Relaxed structures: MoB2

In MoB2, one Mo atom in 18 was replaced by Zr or Sb. All runs used one cell of 54 atoms, in which the atoms and the lattice relaxed.

MoB2 (P6/mmm), relaxed in r2SCAN+D3(BJ)+SOC:
{"group": "P6/mmm", "cell": {"a": 3.006, "c": 3.309}, "sites": [["B", "2d", "1/3", "2/3", 0.5], ["Mo", "1a", 0, 0, 0]]}

Zr substituting for Mo in MoB2 (P6/mmm), 1 in 18, relaxed in r2SCAN:
{"group": "R-3m", "cell": {"a": 9.09, "c": 19.962}, "sites": [["B", "18h", 0.1079, 0.554, 0.5823], ["B", "18h", 0.109, 0.5545, 0.7507], ["B", "18h", 0.1094, 0.5547, 0.0836], ["B", "18h", 0.1099, 0.2198, 0.7502], ["B", "18h", 0.1101, 0.2203, 0.2502], ["B", "18h", 0.111, 0.222, 0.5831], ["Mo", "3b", 0, 0, 0.5], ["Mo", "6c", 0, 0, 0.1636], ["Mo", "6c", 0, 0, 0.3392], ["Mo", "18f", 0, 0.3335, 0], ["Mo", "18g", 0, 0.3292, 0.5], ["Zr", "3a", 0, 0, 0]]}

Zr substituting for Mo in MoB2 (P6/mmm), 1 in 18, relaxed in PBEsol:
{"group": "R-3m", "cell": {"a": 9.085, "c": 19.712}, "sites": [["B", "18h", 0.1083, 0.5542, 0.5825], ["B", "18h", 0.1089, 0.5545, 0.7506], ["B", "18h", 0.1101, 0.2203, 0.7504], ["B", "18h", 0.1103, 0.5551, 0.0835], ["B", "18h", 0.1105, 0.221, 0.25], ["B", "18h", 0.1108, 0.2216, 0.5832], ["Mo", "3b", 0, 0, 0.5], ["Mo", "6c", 0, 0, 0.1644], ["Mo", "6c", 0, 0, 0.3364], ["Mo", "18f", 0, 0.3342, 0], ["Mo", "18g", 0, 0.3309, 0.5], ["Zr", "3a", 0, 0, 0]]}

Zr substituting for Mo in MoB2 (P6/mmm), 1 in 18, relaxed in r2SCAN+D3(BJ)+SOC:
{"group": "R-3m", "cell": {"a": 9.059, "c": 19.852}, "sites": [["B", "18h", 0.1079, 0.554, 0.5823], ["B", "18h", 0.109, 0.5545, 0.7507], ["B", "18h", 0.1096, 0.5548, 0.0836], ["B", "18h", 0.1099, 0.2198, 0.7503], ["B", "18h", 0.1102, 0.2204, 0.2501], ["B", "18h", 0.1109, 0.2219, 0.5832], ["Mo", "3b", 0, 0, 0.5], ["Mo", "6c", 0, 0, 0.1638], ["Mo", "6c", 0, 0, 0.3385], ["Mo", "18f", 0, 0.3336, 0], ["Mo", "18g", 0, 0.3295, 0.5], ["Zr", "3a", 0, 0, 0]]}

Zr substituting for Mo in MoB2 (P6/mmm), 1 in 18, relaxed in HSE06:
{"group": "R-3m", "cell": {"a": 9.074, "c": 19.748}, "sites": [["B", "18h", 0.1077, 0.5538, 0.5821], ["B", "18h", 0.1088, 0.5544, 0.0836], ["B", "18h", 0.1091, 0.5545, 0.7508], ["B", "18h", 0.1096, 0.2193, 0.7501], ["B", "18h", 0.1098, 0.2196, 0.2503], ["B", "18h", 0.1111, 0.2222, 0.5832], ["Mo", "3b", 0, 0, 0.5], ["Mo", "6c", 0, 0, 0.1629], ["Mo", "6c", 0, 0, 0.3412], ["Mo", "18f", 0, 0.3316, 0], ["Mo", "18g", 0, 0.3278, 0.5], ["Zr", "3a", 0, 0, 0]]}

Zr substituting for Mo in MoB2 (P6/mmm), 1 in 18, relaxed in HISS:
{"group": "R-3m", "cell": {"a": 9.014, "c": 19.804}, "sites": [["B", "18h", 0.1074, 0.5537, 0.582], ["B", "18h", 0.1085, 0.5542, 0.0835], ["B", "18h", 0.109, 0.5545, 0.7509], ["B", "18h", 0.1096, 0.2191, 0.75], ["B", "18h", 0.1097, 0.2195, 0.2503], ["B", "18h", 0.111, 0.5555, 0.25], ["Mo", "3b", 0, 0, 0.5], ["Mo", "6c", 0, 0, 0.162], ["Mo", "6c", 0, 0, 0.342], ["Mo", "18f", 0, 0.3299, 0], ["Mo", "18g", 0, 0.3262, 0.5], ["Zr", "3a", 0, 0, 0]]}

Sb substituting for Mo in MoB2 (P6/mmm), 1 in 18, relaxed in r2SCAN:
{"group": "R-3m", "cell": {"a": 9.084, "c": 20.245}, "sites": [["B", "18h", 0.1099, 0.555, 0.5805], ["B", "18h", 0.1099, 0.555, 0.7521], ["B", "18h", 0.1106, 0.5553, 0.9169], ["B", "18h", 0.111, 0.5555, 0.4164], ["B", "18h", 0.111, 0.5555, 0.25], ["B", "18h", 0.1111, 0.5555, 0.0843], ["Mo", "3b", 0, 0, 0.5], ["Mo", "6c", 0, 0, 0.1745], ["Mo", "6c", 0, 0, 0.3378], ["Mo", "18f", 0, 0.3442, 0], ["Mo", "18g", 0, 0.3269, 0.5], ["Sb", "3a", 0, 0, 0]]}

Sb substituting for Mo in MoB2 (P6/mmm), 1 in 18, relaxed in PBEsol:
{"group": "R-3m", "cell": {"a": 9.09, "c": 19.931}, "sites": [["B", "18h", 0.1095, 0.5547, 0.7521], ["B", "18h", 0.1099, 0.5549, 0.5804], ["B", "18h", 0.11, 0.555, 0.9167], ["B", "18h", 0.1108, 0.2215, 0.5836], ["B", "18h", 0.1108, 0.2216, 0.4173], ["B", "18h", 0.1109, 0.5554, 0.4165], ["Mo", "3b", 0, 0, 0.5], ["Mo", "6c", 0, 0, 0.1742], ["Mo", "6c", 0, 0, 0.3348], ["Mo", "18f", 0, 0.3426, 0], ["Mo", "18g", 0, 0.3281, 0.5], ["Sb", "3a", 0, 0, 0]]}

Sb substituting for Mo in MoB2 (P6/mmm), 1 in 18, relaxed in r2SCAN+D3(BJ)+SOC:
{"group": "R-3m", "cell": {"a": 9.054, "c": 20.116}, "sites": [["B", "18h", 0.1099, 0.5549, 0.752], ["B", "18h", 0.11, 0.555, 0.5806], ["B", "18h", 0.1104, 0.5552, 0.9167], ["B", "18h", 0.1109, 0.5555, 0.4165], ["B", "18h", 0.111, 0.2221, 0.4175], ["B", "18h", 0.1111, 0.2221, 0.5834], ["Mo", "3b", 0, 0, 0.5], ["Mo", "6c", 0, 0, 0.1742], ["Mo", "6c", 0, 0, 0.3367], ["Mo", "18f", 0, 0.3436, 0], ["Mo", "18g", 0, 0.3274, 0.5], ["Sb", "3a", 0, 0, 0]]}

Sb substituting for Mo in MoB2 (P6/mmm), 1 in 18, relaxed in HSE06:
{"group": "R-3m", "cell": {"a": 9.063, "c": 20.052}, "sites": [["B", "18h", 0.1098, 0.5549, 0.5807], ["B", "18h", 0.1099, 0.5549, 0.7519], ["B", "18h", 0.1104, 0.5552, 0.9169], ["B", "18h", 0.1109, 0.5554, 0.0844], ["B", "18h", 0.111, 0.5555, 0.25], ["B", "18h", 0.1111, 0.2222, 0.7498], ["Mo", "3b", 0, 0, 0.5], ["Mo", "6c", 0, 0, 0.1754], ["Mo", "6c", 0, 0, 0.3391], ["Mo", "18f", 0, 0.3442, 0], ["Mo", "18g", 0, 0.3258, 0.5], ["Sb", "3a", 0, 0, 0]]}

Sb substituting for Mo in MoB2 (P6/mmm), 1 in 18, relaxed in HISS:
{"group": "R-3m", "cell": {"a": 8.978, "c": 20.234}, "sites": [["B", "18h", 0.1089, 0.5544, 0.5809], ["B", "18h", 0.1093, 0.5547, 0.7517], ["B", "18h", 0.1095, 0.5547, 0.0849], ["B", "18h", 0.1104, 0.5552, 0.2495], ["B", "18h", 0.1105, 0.2209, 0.75], ["B", "18h", 0.1107, 0.2213, 0.2504], ["Mo", "3b", 0, 0, 0.5], ["Mo", "6c", 0, 0, 0.1716], ["Mo", "6c", 0, 0, 0.3438], ["Mo", "18f", 0, 0.3447, 0], ["Mo", "18g", 0, 0.3249, 0.5], ["Sb", "3a", 0, 0, 0]]}
